Ag3SO4F (P-43m)

The starting structure is a calculated one, made by putting other elements into a structure from the Materials Project or the Crystallography Open Database and relaxing it with the learned potential PET-OMat.

Structure relaxed by HSE06 in the program VASP. Relaxed separately: r2SCAN (VASP) and the machine-learned potential SevenNet-0.

Computing times, on virtual CPUs of a shared Intel Xeon server
Method | k-points | One run
HSE06 (VASP) | 3×3×3 | not given
r2SCAN (VASP) | 5×5×5 | not given
HLE17 (VASP) | 5×5×5 | not given
TPSS (Quantum ESPRESSO) | 5×5×5 | 6.4 min on 2 CPUs
DD-RSH-CAM (VASP) | 3×3×3 | not given
SevenNet-0 | n/a | under 1 s on 1 CPU
One run is the wall time to compute the 9-atom cell from scratch, at fixed geometry with those k-points, plus any analysis of its bands, orbitals and charges, which differs between methods. One run of DD-RSH-CAM (VASP) leaves out the run for its permittivity. Semilocal runs correct the energies, forces and stresses of HSE06 (VASP) for a coarse k-mesh, and a single run's time leaves them out.

The formation energy's elemental references include the S8 molecule. The HSE06 k-mesh is coarse, which can put its gap about 0.05 eV off.

data_Ag3SO4F
_symmetry_space_group_name_H-M 'P-43m'
_symmetry_Int_Tables_number 215
_cell_length_a 5.046
_cell_length_b 5.046
_cell_length_c 5.046
_cell_angle_alpha 90
_cell_angle_beta 90
_cell_angle_gamma 90
loop_
_atom_site_label
_atom_site_fract_x
_atom_site_fract_y
_atom_site_fract_z
O1 0.1684 0.1684 0.1684
F1 0.5 0.5 0.5
S1 0 0 0
Ag1 0 0.5 0.5

Ag has 2 F at 2.52 and 4 O at 2.51 Å; S has 4 O at 1.47 Å.

Band gap (eV): HSE06 gives 2.63, r2SCAN gives 1.17
Formation energy (eV/atom): HSE06 gives −1.033, r2SCAN gives −1.048, SevenNet-0 gives −0.909
Volume per atom (Å³): HSE06 gives 14.27, r2SCAN gives 13.80, SevenNet-0 gives 14.70
Bulk modulus (GPa): SevenNet-0 gives 53
Harmonic-mean electron mass (m_e): HSE06 gives 0.453, r2SCAN gives 0.429
Harmonic-mean hole mass (m_e): HSE06 gives 1.26, r2SCAN gives 1.36

In HSE06 the gap is indirect; the conduction edge is mainly Ag s and O s. The hybrid DD-RSH-CAM in the program VASP disagrees on the band gap, giving 4.51 eV.

At 0 K, PBEsol in the program VASP finds no imaginary vibration at the zone centre.